Relaxed structures: Sn4S5Se3

The amount of Br in Sn4S5Se3 was varied, by putting it in place of one S atom (site 3 of 3) in cells of 24 and 12 atoms. In each cell the atoms and the lattice relaxed.

Br substituting for S (site 3 of 3) in Sn4S5Se3 (R3m), 10% Br, relaxed in LDA (VASP):
{"group": "R3m", "cell": {"a": 7.42, "c": 36.183}, "sites": [["Br", "3a", 0, 0, 0.4428], ["S", "3a", 0, 0, 0.19], ["S", "3a", 0, 0, 0.6853], ["S", "3a", 0, 0, 0.9369], ["S", "9b", 0.0067, 0.5034, 0.9379], ["S", "9b", 0.0095, 0.5047, 0.4366], ["Se", "9b", 0.0138, 0.5069, 0.1874], ["Se", "9b", 0.0147, 0.5074, 0.6875], ["Sn", "3a", 0, 0, 0.3112], ["Sn", "3a", 0, 0, 0.8126], ["Sn", "9b", 0.1683, 0.3366, 0.8969], ["Sn", "9b", 0.1756, 0.3513, 0.3942]]}

Br substituting for S (site 3 of 3) in Sn4S5Se3 (R3m), 20% Br, relaxed in LDA (VASP):
{"group": "R3m", "cell": {"a": 7.472, "c": 18.064}, "sites": [["Br", "3a", 0, 0, 0.1126], ["S", "3a", 0, 0, 0.6285], ["S", "9b", 0.0093, 0.5047, 0.1255], ["Se", "9b", 0.0137, 0.5068, 0.6245], ["Sn", "3a", 0, 0, 0.3764], ["Sn", "9b", 0.1756, 0.3511, 0.2108]]}
